Relaxed structures: RuNi2AgAl4

Biaxial strain was applied to RuNi2AgAl4 in the (0001) plane. Positive strain is tensile. Indices refer to the conventional cell of the ordered crystal (R-3m). On the cubic axes of the simpler crystal in which Ru and Ag aren't told apart, (0001) is of the type {111}. The atoms and the rest of the lattice relaxed, so that the only stress is the imposed one.

RuNi2AgAl4 (R-3m), +1.2% biaxial strain in the (0001) plane, relaxed in PBE (VASP):
{"group": "R-3m", "cell": {"a": 4.275, "c": 20.85}, "sites": [["Ag", "3a", 0, 0, 0], ["Al", "6c", 0, 0, 0.1297], ["Al", "6c", 0, 0, 0.3789], ["Ni", "6c", 0, 0, 0.2487], ["Ru", "3b", 0, 0, 0.5]]}

RuNi2AgAl4 (R-3m), +2.4% biaxial strain in the (0001) plane, relaxed in PBE (VASP):
{"group": "R-3m", "cell": {"a": 4.326, "c": 20.695}, "sites": [["Ag", "3a", 0, 0, 0], ["Al", "6c", 0, 0, 0.1301], ["Al", "6c", 0, 0, 0.3783], ["Ni", "6c", 0, 0, 0.2493], ["Ru", "3b", 0, 0, 0.5]]}

RuNi2AgAl4 (R-3m), +3.6% biaxial strain in the (0001) plane, relaxed in PBE (VASP):
{"group": "R-3m", "cell": {"a": 4.376, "c": 20.568}, "sites": [["Ag", "3a", 0, 0, 0], ["Al", "6c", 0, 0, 0.1306], ["Al", "6c", 0, 0, 0.3778], ["Ni", "6c", 0, 0, 0.2498], ["Ru", "3b", 0, 0, 0.5]]}

RuNi2AgAl4 (R-3m), +3.6% biaxial strain in the (0001) plane, other dimensions held, relaxed in PBE (VASP):
{"group": "R-3m", "cell": {"a": 4.376, "c": 21.041}, "sites": [["Ag", "3a", 0, 0, 0], ["Al", "6c", 0, 0, 0.1307], ["Al", "6c", 0, 0, 0.379], ["Ni", "6c", 0, 0, 0.249], ["Ru", "3b", 0, 0, 0.5]]}
